Orthorhombic ZrSn2O from first principles

The starting structure is that of ZrTi2O (Cmmm), with Ti replaced by Sn.

VASP relaxed the cell in PBEsol, with PBE PAW potentials (O, Zr_sv, Sn_d), a 520 eV cutoff, Gaussian smearing of 0.1 eV.

Computing times, on virtual CPUs of a shared server
Method | k-points | One run
PBEsol (VASP) | 8×8×5 | 6 min on 1 CPU
LAK (VASP) | 8×8×5 | 11 min on 2 CPUs
One run is the wall time to compute the 8-atom cell from scratch, at fixed geometry with those k-points, plus any analysis of its bands, orbitals and charges, which differs between methods.

A machine-learned potential finds that this structure, once disturbed, distorts and gains at least 452 meV per atom. The density of states is a broadened average over interpolated bands, and can be 20% or more from the value at the Fermi level itself.

The crystal is orthorhombic (Cmmm). Its primitive cell in extended XYZ format, in Å:
8
Lattice="2.8762 -3.5399 0 2.8762 3.5399 0 0 0 7.6989" pbc="T T T"
O 1.438 -1.77 0
O 1.438 1.77 0
Zr 0 0 0
Zr 0 0 3.849
Sn 2.876 -1.322 2.162
Sn 2.876 -1.322 5.537
Sn 2.876 1.322 5.537
Sn 2.876 1.322 2.162

Property | PBEsol
Formation energy (eV/atom) | −0.720
Volume per atom (Å³) | 19.60
Density of states at E_F (states/eV per atom) | 0.38

It has no band gap in PBEsol, and the states at the Fermi level are mainly Zr d and Sn p. The machine-learned potential SevenNet-l3i5 has no result, as it relaxes the parent to another structure.